Relaxed structures: Ni3Ga2Sb2

Films of Ni3Ga2Sb2 with (001) faces were cut to different thicknesses. Each has the bulk's composition, and bare surfaces. Indices refer to the conventional cell of the ordered crystal (C2/m). The in-plane lattice was held at the bulk's, and all atoms relaxed.

The (001) surface of Ni3Ga2Sb2 (C2/m), 5.1 Å film, relaxed in PBE (VASP):
7
Lattice="3.8255 0 0 -1.9128 6.1385 0 0 0 16.1419" pbc="T T F"
Sb 1.913 5.682 6.317
Ni 1.913 1.022 7.302
Ga 0 2.467 7.291
Ni 1.913 3.701 8.071
Ni 0 0.242 8.84
Ga 0 4.935 8.85
Sb 1.913 1.72 9.825

The (001) surface of Ni3Ga2Sb2 (C2/m), 10.3 Å film, relaxed in PBE (VASP):
14
Lattice="3.8255 0 0 -1.9128 6.1385 0 0 0 21.2916" pbc="T T F"
Ni 1.913 1.532 6.803
Ga 0 2.991 6.856
Sb 1.913 6.035 6.912
Ni 1.913 3.796 7.985
Sb 1.913 1.557 9.351
Ga 0 4.428 9.363
Ni 1.913 5.981 9.609
Ni 0 5.122 11.682
Ga 0 0.537 11.929
Sb 1.913 3.408 11.94
Ni 1.913 1.168 13.306
Ga 0 1.974 14.435
Sb 0 5.069 14.38
Ni 1.913 3.433 14.488

The (001) surface of Ni3Ga2Sb2 (C2/m), 15.4 Å film, relaxed in PBE (VASP):
21
Lattice="3.8255 0 0 -1.9128 6.1385 0 0 0 26.4412" pbc="T T F"
Ni 1.913 1.629 6.792
Ga 0 3.091 6.833
Sb 1.913 6.137 6.917
Ni 1.913 3.889 7.975
Sb 1.913 1.657 9.346
Ga 0 4.492 9.363
Ni 1.913 6.059 9.574
Ni 0 5.216 11.652
Ga 0 0.641 11.878
Sb 1.913 3.524 12.083
Ni 1.913 1.264 13.221
Sb 0 5.142 14.358
Ga 0 1.886 14.563
Ni 1.913 3.45 14.789
Ni 0 2.607 16.867
Sb 1.913 0.87 17.095
Ga 1.913 4.174 17.078
Ni 0 4.777 18.467
Sb 0 2.529 19.524
Ni 1.913 0.899 19.649
Ga 1.913 5.574 19.608
